Relaxed structures: Ba2Mn3As2O2

A uniaxial stress strained Ba2Mn3As2O2 along [110]. Positive strain is tensile. The atoms and the rest of the lattice relaxed, so that the only stress is the imposed one.

Ba2Mn3As2O2 (I-4m2), -1% uniaxial strain along [110], spin-polarized, relaxed in PBEsol:
{"group": "F222", "cell": {"a": 5.678, "b": 5.72, "c": 19.962}, "sites": [["As", "8g", 0, 0, 0.1797], ["Ba", "8g", 0, 0, 0.4079], ["Mn", "4a", 0, 0, 0], ["Mn", "4c", 0.25, 0.25, 0.25], ["Mn", "4d", 0.25, 0.25, 0.75], ["O", "8h", 0.25, 0.25, 0.0004]]}

Ba2Mn3As2O2 (I-4m2), -2% uniaxial strain along [110], spin-polarized, relaxed in PBEsol:
{"group": "F222", "cell": {"a": 5.621, "b": 5.702, "c": 20.148}, "sites": [["As", "8g", 0, 0, 0.1799], ["Ba", "8g", 0, 0, 0.4078], ["Mn", "4a", 0, 0, 0], ["Mn", "4c", 0.25, 0.25, 0.25], ["Mn", "4d", 0.25, 0.25, 0.75], ["O", "8h", 0.25, 0.25, 0.0004]]}

Ba2Mn3As2O2 (I-4m2), -3% uniaxial strain along [110], spin-polarized, relaxed in PBEsol:
{"group": "F222", "cell": {"a": 5.564, "b": 5.655, "c": 20.453}, "sites": [["As", "8g", 0, 0, 0.1804], ["Ba", "8g", 0, 0, 0.4078], ["Mn", "4a", 0, 0, 0], ["Mn", "4c", 0.25, 0.25, 0.25], ["Mn", "4d", 0.25, 0.25, 0.75], ["O", "8h", 0.25, 0.25, 0.0003]]}

Ba2Mn3As2O2 (I-4m2), -3% uniaxial strain along [110], other dimensions held, spin-polarized, relaxed in PBEsol:
{"group": "F222", "cell": {"a": 5.564, "b": 5.736, "c": 19.805}, "sites": [["As", "8g", 0, 0, 0.1793], ["Ba", "8g", 0, 0, 0.4072], ["Mn", "4a", 0, 0, 0], ["Mn", "4c", 0.25, 0.25, 0.25], ["Mn", "4d", 0.25, 0.25, 0.75], ["O", "8h", 0.25, 0.25, 0.0003]]}
